Relaxed structures: BaMgZn2

In BaMgZn2, every Mg atom was replaced by Ca, Cd or Hg. Each began in the structure of BaMgZn2, and the atoms and the lattice relaxed within its symmetry.

BaMgZn2 (R3m), relaxed in HISS (our DFT code) (doubtful: the k-mesh, or the interpolation on it, may be too coarse):
{"group": "R3m", "cell": {"a": 4.609, "c": 18.43}, "sites": [["Ba", "3a", 0, 0, 0.9999], ["Mg", "3a", 0, 0, 0.1863], ["Zn", "3a", 0, 0, 0.4724], ["Zn", "3a", 0, 0, 0.8018]]}

BaMgZn2 (R3m), relaxed in vdW-DF-cx (SIESTA) (doubtful: the k-mesh, or the interpolation on it, may be too coarse):
{"group": "R3m", "cell": {"a": 4.495, "c": 18.046}, "sites": [["Ba", "3a", 0, 0, 0.0015], ["Mg", "3a", 0, 0, 0.8084], ["Zn", "3a", 0, 0, 0.2029], ["Zn", "3a", 0, 0, 0.5268]]}

BaCaZn2 (R3m), relaxed in PBEsol (our DFT code) (doubtful: the k-mesh, or the interpolation on it, may be too coarse):
{"group": "R3m", "cell": {"a": 4.424, "c": 22.609}, "sites": [["Ba", "3a", 0, 0, 0.0211], ["Ca", "3a", 0, 0, 0.1976], ["Zn", "3a", 0, 0, 0.4544], ["Zn", "3a", 0, 0, 0.7874]]}

BaCaZn2 (R3m), relaxed in r2SCAN+SOC (our DFT code) (doubtful: the k-mesh, or the interpolation on it, may be too coarse):
{"group": "R3m", "cell": {"a": 4.475, "c": 23.252}, "sites": [["Ba", "3a", 0, 0, 0.0218], ["Ca", "3a", 0, 0, 0.1964], ["Zn", "3a", 0, 0, 0.4546], ["Zn", "3a", 0, 0, 0.7876]]}

BaCaZn2 (R3m), relaxed in HISS (our DFT code) (doubtful: the k-mesh, or the interpolation on it, may be too coarse):
{"group": "R3m", "cell": {"a": 4.617, "c": 22.807}, "sites": [["Ba", "3a", 0, 0, 0.0227], ["Ca", "3a", 0, 0, 0.1958], ["Zn", "3a", 0, 0, 0.4543], ["Zn", "3a", 0, 0, 0.7877]]}

BaCaZn2 (R3m), relaxed in HSE06 (our DFT code) (doubtful: the k-mesh, or the interpolation on it, may be too coarse):
{"group": "R3m", "cell": {"a": 4.621, "c": 22.674}, "sites": [["Ba", "3a", 0, 0, 0.9779], ["Ca", "3a", 0, 0, 0.8039], ["Zn", "3a", 0, 0, 0.2122], ["Zn", "3a", 0, 0, 0.5456]]}

BaCaZn2 (R3m), relaxed in vdW-DF-cx (SIESTA) (doubtful: the k-mesh, or the interpolation on it, may be too coarse):
{"group": "R3m", "cell": {"a": 4.468, "c": 21.601}, "sites": [["Ba", "3a", 0, 0, 0.0181], ["Ca", "3a", 0, 0, 0.1999], ["Zn", "3a", 0, 0, 0.4541], ["Zn", "3a", 0, 0, 0.7884]]}

BaCdZn2 (R3m), relaxed in PBEsol (our DFT code):
{"group": "R3m", "cell": {"a": 4.477, "c": 17.858}, "sites": [["Ba", "3a", 0, 0, 0.9965], ["Cd", "3a", 0, 0, 0.1921], ["Zn", "3a", 0, 0, 0.4739], ["Zn", "3a", 0, 0, 0.798]]}

BaCdZn2 (R3m), relaxed in r2SCAN+SOC (our DFT code):
{"group": "R3m", "cell": {"a": 4.523, "c": 18.199}, "sites": [["Ba", "3a", 0, 0, 0.9962], ["Cd", "3a", 0, 0, 0.1911], ["Zn", "3a", 0, 0, 0.4747], ["Zn", "3a", 0, 0, 0.7985]]}

BaCdZn2 (R3m), relaxed in HISS (our DFT code) (doubtful: differences from other cells or methods may come from unequal k-meshes, smearings or other settings):
{"group": "R3m", "cell": {"a": 4.606, "c": 18.154}, "sites": [["Ba", "3a", 0, 0, 0.0045], ["Cd", "3a", 0, 0, 0.8112], ["Zn", "3a", 0, 0, 0.1996], ["Zn", "3a", 0, 0, 0.5242]]}

BaCdZn2 (R3m), relaxed in HSE06 (our DFT code) (doubtful: differences from other cells or methods may come from unequal k-meshes, smearings or other settings):
{"group": "R3m", "cell": {"a": 4.62, "c": 18.166}, "sites": [["Ba", "3a", 0, 0, 0.996], ["Cd", "3a", 0, 0, 0.1906], ["Zn", "3a", 0, 0, 0.4745], ["Zn", "3a", 0, 0, 0.7994]]}

BaCdZn2 (R3m), relaxed in vdW-DF-cx (SIESTA):
{"group": "R3m", "cell": {"a": 4.519, "c": 17.584}, "sites": [["Ba", "3a", 0, 0, 0.9949], ["Cd", "3a", 0, 0, 0.1937], ["Zn", "3a", 0, 0, 0.4764], ["Zn", "3a", 0, 0, 0.7955]]}

BaHgZn2 (R3m), relaxed in PBEsol (our DFT code):
{"group": "R3m", "cell": {"a": 4.495, "c": 17.562}, "sites": [["Ba", "3a", 0, 0, 0.9947], ["Hg", "3a", 0, 0, 0.195], ["Zn", "3a", 0, 0, 0.4747], ["Zn", "3a", 0, 0, 0.7961]]}

BaHgZn2 (R3m), relaxed in r2SCAN+SOC (our DFT code):
{"group": "R3m", "cell": {"a": 4.521, "c": 17.873}, "sites": [["Ba", "3a", 0, 0, 0.0063], ["Hg", "3a", 0, 0, 0.8059], ["Zn", "3a", 0, 0, 0.2039], ["Zn", "3a", 0, 0, 0.5234]]}

BaHgZn2 (R3m), relaxed in HISS (our DFT code) (doubtful: differences from other cells or methods may come from unequal k-meshes, smearings or other settings):
{"group": "R3m", "cell": {"a": 4.595, "c": 17.939}, "sites": [["Ba", "3a", 0, 0, 0.9932], ["Hg", "3a", 0, 0, 0.1921], ["Zn", "3a", 0, 0, 0.4776], ["Zn", "3a", 0, 0, 0.7976]]}

BaHgZn2 (R3m), relaxed in HSE06 (our DFT code) (doubtful: differences from other cells or methods may come from unequal k-meshes, smearings or other settings):
{"group": "R3m", "cell": {"a": 4.61, "c": 17.945}, "sites": [["Ba", "3a", 0, 0, 0.9937], ["Hg", "3a", 0, 0, 0.194], ["Zn", "3a", 0, 0, 0.4763], ["Zn", "3a", 0, 0, 0.7965]]}

BaHgZn2 (R3m), relaxed in vdW-DF-cx (SIESTA):
{"group": "R3m", "cell": {"a": 4.5, "c": 17.384}, "sites": [["Ba", "3a", 0, 0, 0.0067], ["Hg", "3a", 0, 0, 0.8066], ["Zn", "3a", 0, 0, 0.2058], ["Zn", "3a", 0, 0, 0.5204]]}

BaHgZn2 (R3m), held on the lattice of BaMgZn2, relaxed in r2SCAN (our DFT code) (doubtful: the k-mesh, or the interpolation on it, may be too coarse):
{"group": "R3m", "cell": {"a": 4.501, "c": 18.782}, "sites": [["Ba", "3a", 0, 0, 0.9953], ["Hg", "3a", 0, 0, 0.1961], ["Zn", "3a", 0, 0, 0.4721], ["Zn", "3a", 0, 0, 0.7969]]}

BaHgZn2 (R3m), held on the lattice of BaMgZn2, relaxed in PBEsol (our DFT code) (doubtful: the k-mesh, or the interpolation on it, may be too coarse):
{"group": "R3m", "cell": {"a": 4.451, "c": 18.485}, "sites": [["Ba", "3a", 0, 0, 0.0043], ["Hg", "3a", 0, 0, 0.8041], ["Zn", "3a", 0, 0, 0.2029], ["Zn", "3a", 0, 0, 0.5283]]}

BaHgZn2 (R3m), held on the lattice of BaMgZn2, relaxed in r2SCAN+SOC (our DFT code) (doubtful: the k-mesh, or the interpolation on it, may be too coarse):
{"group": "R3m", "cell": {"a": 4.5, "c": 18.789}, "sites": [["Ba", "3a", 0, 0, 0.9942], ["Hg", "3a", 0, 0, 0.1945], ["Zn", "3a", 0, 0, 0.4744], ["Zn", "3a", 0, 0, 0.7974]]}

BaHgZn2 (R3m), held on the lattice of BaMgZn2, relaxed in HISS (our DFT code) (doubtful: the k-mesh, or the interpolation on it, may be too coarse):
{"group": "R3m", "cell": {"a": 4.609, "c": 18.426}, "sites": [["Ba", "3a", 0, 0, 0.9933], ["Hg", "3a", 0, 0, 0.192], ["Zn", "3a", 0, 0, 0.4769], ["Zn", "3a", 0, 0, 0.7983]]}

BaHgZn2 (R3m), held on the lattice of BaMgZn2, relaxed in HSE06 (our DFT code) (doubtful: the k-mesh, or the interpolation on it, may be too coarse):
{"group": "R3m", "cell": {"a": 4.618, "c": 18.437}, "sites": [["Ba", "3a", 0, 0, 0.0061], ["Hg", "3a", 0, 0, 0.8056], ["Zn", "3a", 0, 0, 0.2031], ["Zn", "3a", 0, 0, 0.5246]]}

BaHgZn2 (R3m), held on the lattice of BaMgZn2, relaxed in vdW-DF-cx (SIESTA) (doubtful: the k-mesh, or the interpolation on it, may be too coarse):
{"group": "R3m", "cell": {"a": 4.495, "c": 18.047}, "sites": [["Ba", "3a", 0, 0, 0.0063], ["Hg", "3a", 0, 0, 0.8068], ["Zn", "3a", 0, 0, 0.2051], ["Zn", "3a", 0, 0, 0.5213]]}
